Relaxed structures: Pt4SiGe3

One point defect at a time was put into Pt4SiGe3: Pt vacancy (site 1 of 4); Pt vacancy (site 3 of 4). The perfect cell has 32 atoms. Its lattice was held, and the atoms relaxed.

A neutral Pt vacancy (site 1 of 4) in Pt4SiGe3 (Pm), 32-atom cell, relaxed in PBEsol (VASP):
31
Lattice="-5.7 0 -6.0495 5.7173 0 -6.066 5.7087 -7.3397 -0.0083" pbc="T T T"
Pt 0.001 -0.849 -10.939
Pt 2.906 -4.561 -10.118
Ge 1.069 -2.727 -9.634
Ge 6.931 -6.422 -9.515
Si 4.692 -4.585 -8.581
Si -1.017 -0.92 -8.573
Pt 2.888 -6.422 -7.899
Pt 2.882 -2.602 -7.911
Pt 5.696 -6.422 -7.308
Pt -0.036 -2.762 -7.304
Pt 5.673 -2.743 -7.312
Ge 7.547 -4.772 -6.621
Ge 1.803 -4.544 -6.607
Ge -3.906 -0.961 -6.599
Ge 1.838 -0.733 -6.613
Ge 9.497 -6.422 -5.636
Ge 3.91 -6.422 -5.53
Ge -1.792 -2.776 -5.511
Ge 3.916 -2.729 -5.519
Pt -0.008 -4.656 -4.881
Pt 5.707 -4.569 -4.908
Pt -0.002 -0.936 -4.899
Pt 2.889 -4.623 -4.145
Pt -2.82 -0.882 -4.137
Pt 2.897 -0.944 -4.06
Ge 1.06 -2.778 -3.576
Ge 6.766 -6.422 -3.549
Si 4.642 -4.595 -2.514
Si -1.067 -0.909 -2.506
Pt 2.873 -2.903 -1.854
Pt 5.566 -6.422 -1.267

A neutral Pt vacancy (site 3 of 4) in Pt4SiGe3 (Pm), 32-atom cell, relaxed in PBEsol (VASP):
31
Lattice="-5.7 0 -6.0495 5.7173 0 -6.066 5.7087 -7.3397 -0.0083" pbc="T T T"
Pt 0.003 -0.919 -10.888
Pt 2.899 -4.662 -10.21
Ge 6.803 -6.422 -9.585
Ge 1.086 -2.8 -9.625
Si 4.66 -4.552 -8.558
Si -1.049 -0.953 -8.55
Pt 2.841 -6.422 -7.913
Pt 8.784 -6.422 -7.933
Pt 2.886 -2.795 -7.923
Pt 5.676 -6.422 -7.317
Pt -0.049 -2.882 -7.297
Pt 5.66 -2.623 -7.305
Ge 1.733 -4.629 -6.609
Ge 7.54 -4.607 -6.605
Ge -3.976 -0.875 -6.601
Ge 1.831 -0.898 -6.597
Ge 9.806 -6.422 -5.631
Ge 3.9 -6.422 -5.545
Ge -1.82 -2.767 -5.51
Ge 3.888 -2.738 -5.518
Pt 5.702 -4.586 -4.962
Pt -0.007 -0.919 -4.953
Pt -0.006 -4.586 -4.831
Pt 2.89 -0.843 -4.152
Pt 2.886 -4.577 -4.131
Pt -2.822 -0.928 -4.123
Ge 1.077 -2.705 -3.567
Ge 6.613 -6.422 -3.391
Si 4.67 -4.681 -2.532
Si -1.038 -0.823 -2.524
Pt 2.877 -2.71 -1.866
